Trigonal La4HfTi3O14 from first principles

This crystal was modelled from La2Zr2O7 (Fd-3m) by replacing Zr by Hf, then replacing 75% of the Hf by Ti in an ordered pattern.

How was it computed?
Structure relaxed by PBEsol in the program VASP. Also run on that structure: r2SCAN (VASP).

Computing times, on virtual CPUs of a shared server
Method | k-points | One run
PBEsol (VASP) | 3×3×3 | 4.8 min on 2 CPUs
r2SCAN (VASP) | 3×3×3 | 7.3 min on 4 CPUs
One run is the wall time to compute the 22-atom cell from scratch, at fixed geometry with those k-points, plus any analysis of its bands, orbitals and charges, which differs between methods.

What does the calculation predict?
Property | Method and value
Band gap (eV) | PBEsol gives 3.00, r2SCAN gives 3.46
Formation energy (eV/atom) | PBEsol gives −3.481
Volume per atom (Å³) | PBEsol gives 12.96
Harmonic-mean electron mass (m_e) | PBEsol gives 1.038
Harmonic-mean hole mass (m_e) | PBEsol gives 0.66

In PBEsol the gap is direct; the valence edge is mainly O p; the conduction edge is mainly Ti d.

Where are the atoms?
data_La4HfTi3O14
_symmetry_space_group_name_H-M 'R-3m'
_symmetry_Int_Tables_number 166
_cell_length_a 7.392
_cell_length_b 7.392
_cell_length_c 18.08
_cell_angle_alpha 90
_cell_angle_beta 90
_cell_angle_gamma 120
loop_
_atom_site_label
_atom_site_fract_x
_atom_site_fract_y
_atom_site_fract_z
O1 0 0 0.3752
O2 0.2779 0.1389 0.0589
O3 0.1317 0.2633 0.1884
Ti1 0 0.5 0.5
Hf1 0 0 0
La1 0 0.5 0
La2 0 0 0.5

La has 8 O at 2.26 to 2.66 Å; Hf has 6 O at 2.07 Å; Ti has 6 O at 1.98 to 1.99 Å.